Relaxed structures: V2Ru3

In V2Ru3, every V atom was replaced by Nb or Mo. Each began in the structure of V2Ru3, and the atoms and the lattice relaxed within its symmetry.

V2Ru3 (I4/mmm), relaxed in PBEsol (VASP):
{"group": "I4/mmm", "cell": {"a": 2.966, "c": 15.177}, "sites": [["Ru", "2a", 0, 0, 0], ["Ru", "4e", 0, 0, 0.187], ["V", "4e", 0, 0, 0.3977]]}

Mo2Ru3 (I4/mmm), unstable to distortion according to a learned potential, relaxed in PBEsol (VASP):
{"group": "I4/mmm", "cell": {"a": 3.155, "c": 14.602}, "sites": [["Mo", "4e", 0, 0, 0.3907], ["Ru", "2a", 0, 0, 0], ["Ru", "4e", 0, 0, 0.1927]]}

Nb2Ru3 (I4/mmm), held on the lattice of V2Ru3, relaxed in r2SCAN (VASP):
{"group": "I4/mmm", "cell": {"a": 2.987, "c": 15.269}, "sites": [["Nb", "4e", 0, 0, 0.3958], ["Ru", "2a", 0, 0, 0], ["Ru", "4e", 0, 0, 0.193]]}

Nb2Ru3 (I4/mmm), held on the lattice of V2Ru3, relaxed in PBEsol (VASP):
{"group": "I4/mmm", "cell": {"a": 2.966, "c": 15.177}, "sites": [["Nb", "4e", 0, 0, 0.3963], ["Ru", "2a", 0, 0, 0], ["Ru", "4e", 0, 0, 0.1937]]}
